Crystal record: CoGaSn2 (Cmce)

The starting structure is that of CoSn3 (Cmce), with the Sn on one of its sites replaced by Ga.

VASP relaxed the atoms and the lattice in PBE, with PBE PAW potentials (Co, Ga_d, Sn_d), a 520 eV cutoff, Gaussian smearing of 0.1 eV and 5×5×4 k-points along the computed cell's own vectors. The spins are collinear and spin–orbit coupling is left out, so no moment has an orbital part. An atom's moment is the part within a sphere round it, so the atoms' moments needn't add up to the cell's.

Computing times, on virtual CPUs of a shared server
Method | k-points | Work | Runs | Total CPU time
PBE (VASP) | 5×5×4 | 1 cell of 16 atoms, relaxed | 5 | 3.9 h
A total includes any relaxation, mostly from another method's geometry, and further runs for band edges, spin states, other properties or references, whose cells and meshes can differ.

The PBE formation energy is against the pure elements, each relaxed by the same method, and has no fitted corrections. In a test on known compounds, such values lay typically 0.05 eV per atom from measured enthalpies, and over 0.18 in one case of ten. It doesn't show whether the crystal is stable against other compounds.

The crystal is orthorhombic, Cmce (No. 64), with a = 17.034 Å, b = 6.081 Å, c = 6.127 Å. These and the sites are of the conventional cell, and the computed one has 16 atoms.

Element | Site | Position | Spin moment in PBE (μB)
Co | 8d | 0.4243, 0, 0 | 0.00
Ga | 8f | 0, 0.2391, 0.2391 | 0.00
Sn | 16g | 0.1650, 0.3190, 0.3189 | 0.00

Net spin moment of the 16-atom cell: PBE gives 0.00 μB
Formation energy: PBE gives −0.094 eV/atom
Volume: PBE gives 19.83 Å³ per atom

In PBE the state given has no atom with a moment of 0.1 μB or more, and no gap or one of under 0.1 eV. Its spins started with sizes of 2.5 μB on Co. The crystal was first relaxed from a start with parallel spins, and two other patterns of signs were then tried at that geometry. Both ended with much the same moments as the first. An order that wasn't tried may lie lower. The relaxation kept the symmetry of the atoms and their starting spins. Any distortions of under 0.02 Å were then averaged out.